Relaxed structures: IrPt7

One point defect at a time was put into IrPt7: Pt-on-Ir antisite; Pt vacancy (next to 2 Ir and 10 Pt); H interstitial. The perfect cell has 32 atoms. Its lattice was held, and the atoms relaxed.

A neutral Pt-on-Ir antisite in IrPt7 (Fm-3m), 32-atom cell, relaxed in r2SCAN:
{"group": "Pm-3m", "cell": {"a": 7.855}, "sites": [["Ir", "3c", 0, 0.5, 0.5], ["Pt", "1a", 0, 0, 0], ["Pt", "1b", 0.5, 0.5, 0.5], ["Pt", "3d", 0, 0, 0.5], ["Pt", "12i", 0, 0.252, 0.252], ["Pt", "12j", 0.2503, 0.2503, 0.5]]}

A neutral Pt-on-Ir antisite in IrPt7 (Fm-3m), 32-atom cell, relaxed in PBEsol:
{"group": "Pm-3m", "cell": {"a": 7.814}, "sites": [["Ir", "3c", 0, 0.5, 0.5], ["Pt", "1a", 0, 0, 0], ["Pt", "1b", 0.5, 0.5, 0.5], ["Pt", "3d", 0, 0, 0.5], ["Pt", "12i", 0, 0.2518, 0.2518], ["Pt", "12j", 0.2502, 0.2502, 0.5]]}

A neutral Pt vacancy (next to 2 Ir and 10 Pt) in IrPt7 (Fm-3m), 32-atom cell, relaxed in r2SCAN:
{"group": "Cmmm", "cell": {"a": 11.109, "b": 11.109, "c": 7.855}, "sites": [["Ir", "4h", 0.2459, 0.5, 0.5], ["Ir", "4i", 0, 0.247, 0], ["Pt", "2a", 0, 0, 0], ["Pt", "2c", 0, 0.5, 0.5], ["Pt", "2d", 0, 0, 0.5], ["Pt", "4e", 0.25, 0.25, 0], ["Pt", "4f", 0.25, 0.25, 0.5], ["Pt", "4g", 0.2437, 0.5, 0], ["Pt", "4j", 0, 0.2528, 0.5], ["Pt", "16r", 0.1203, 0.3781, 0.2407], ["Pt", "16r", 0.1275, 0.126, 0.251]]}

A neutral Pt vacancy (next to 2 Ir and 10 Pt) in IrPt7 (Fm-3m), 32-atom cell, relaxed in PBEsol:
{"group": "Cmmm", "cell": {"a": 11.051, "b": 11.051, "c": 7.814}, "sites": [["Ir", "4h", 0.2463, 0.5, 0.5], ["Ir", "4i", 0, 0.2477, 0], ["Pt", "2a", 0, 0, 0], ["Pt", "2c", 0, 0.5, 0.5], ["Pt", "2d", 0, 0, 0.5], ["Pt", "4e", 0.25, 0.25, 0], ["Pt", "4f", 0.25, 0.25, 0.5], ["Pt", "4g", 0.2441, 0.5, 0], ["Pt", "4j", 0, 0.2525, 0.5], ["Pt", "16r", 0.1208, 0.3778, 0.2415], ["Pt", "16r", 0.1271, 0.1258, 0.2507]]}

A neutral H interstitial in IrPt7 (Fm-3m), 32-atom cell, relaxed in r2SCAN:
{"group": "P4mm", "cell": {"a": 7.855, "c": 7.855}, "sites": [["H", "1b", 0.5, 0.5, 0.2043], ["Ir", "1a", 0, 0, 0.0002], ["Ir", "1b", 0.5, 0.5, 0.9895], ["Ir", "2c", 0, 0.5, 0.5029], ["Pt", "1a", 0, 0, 0.5023], ["Pt", "1b", 0.5, 0.5, 0.5053], ["Pt", "2c", 0, 0.5, 0.0005], ["Pt", "4d", 0.2495, 0.2495, 0.5021], ["Pt", "4d", 0.2496, 0.2496, 0.0012], ["Pt", "4e", 0, 0.2481, 0.2512], ["Pt", "4e", 0, 0.2492, 0.7515], ["Pt", "4f", 0.2442, 0.5, 0.2537], ["Pt", "4f", 0.2477, 0.5, 0.7506]]}

A neutral H interstitial in IrPt7 (Fm-3m), 32-atom cell, relaxed in PBEsol:
{"group": "P4mm", "cell": {"a": 7.814, "c": 7.814}, "sites": [["H", "1b", 0.5, 0.5, 0.2134], ["Ir", "1a", 0, 0, 0.0001], ["Ir", "1b", 0.5, 0.5, 0.9911], ["Ir", "2c", 0, 0.5, 0.5026], ["Pt", "1a", 0, 0, 0.5019], ["Pt", "1b", 0.5, 0.5, 0.5048], ["Pt", "2c", 0, 0.5, 0.0002], ["Pt", "4d", 0.2493, 0.2493, 0.0008], ["Pt", "4d", 0.2495, 0.2495, 0.5018], ["Pt", "4e", 0, 0.2484, 0.2511], ["Pt", "4e", 0, 0.2495, 0.7511], ["Pt", "4f", 0.2445, 0.5, 0.2527], ["Pt", "4f", 0.2483, 0.5, 0.7507]]}
